Relaxed structures: BaCuSeF

In BaCuSeF, every Cu atom was replaced by Ag or Au. Each began in the structure of BaCuSeF, and the atoms and the lattice relaxed within its symmetry.

BaCuSeF (P4/nmm), relaxed in SG4 (VASP):
{"group": "P4/nmm", "origin": 2, "cell": {"a": 4.169, "c": 9.025}, "sites": [["Ba", "2c", 0.25, 0.25, 0.6735], ["Cu", "2a", 0.25, 0.75, 0], ["F", "2b", 0.25, 0.75, 0.5], ["Se", "2c", 0.25, 0.25, 0.153]]}

BaAgSeF (P4/nmm), relaxed in PBEsol (Quantum ESPRESSO):
{"group": "P4/nmm", "origin": 2, "cell": {"a": 4.312, "c": 9.305}, "sites": [["Ag", "2a", 0.25, 0.75, 0], ["Ba", "2c", 0.25, 0.25, 0.6623], ["F", "2b", 0.25, 0.75, 0.5], ["Se", "2c", 0.25, 0.25, 0.1801]]}

BaAgSeF (P4/nmm), relaxed in SG4 (VASP):
{"group": "P4/nmm", "origin": 2, "cell": {"a": 4.304, "c": 9.254}, "sites": [["Ag", "2a", 0.25, 0.75, 0], ["Ba", "2c", 0.25, 0.25, 0.6625], ["F", "2b", 0.25, 0.75, 0.5], ["Se", "2c", 0.25, 0.25, 0.1808]]}

BaAuSeF (P4/nmm), unstable to distortion according to a learned potential, relaxed in PBEsol (Quantum ESPRESSO):
{"group": "P4/nmm", "origin": 2, "cell": {"a": 4.333, "c": 9.091}, "sites": [["Au", "2a", 0.25, 0.75, 0], ["Ba", "2c", 0.25, 0.25, 0.6657], ["F", "2b", 0.25, 0.75, 0.5], ["Se", "2c", 0.25, 0.25, 0.1832]]}

BaAuSeF (P4/nmm), unstable to distortion according to a learned potential, relaxed in SG4 (VASP):
{"group": "P4/nmm", "origin": 2, "cell": {"a": 4.322, "c": 9.045}, "sites": [["Au", "2a", 0.25, 0.75, 0], ["Ba", "2c", 0.25, 0.25, 0.666], ["F", "2b", 0.25, 0.75, 0.5], ["Se", "2c", 0.25, 0.25, 0.184]]}
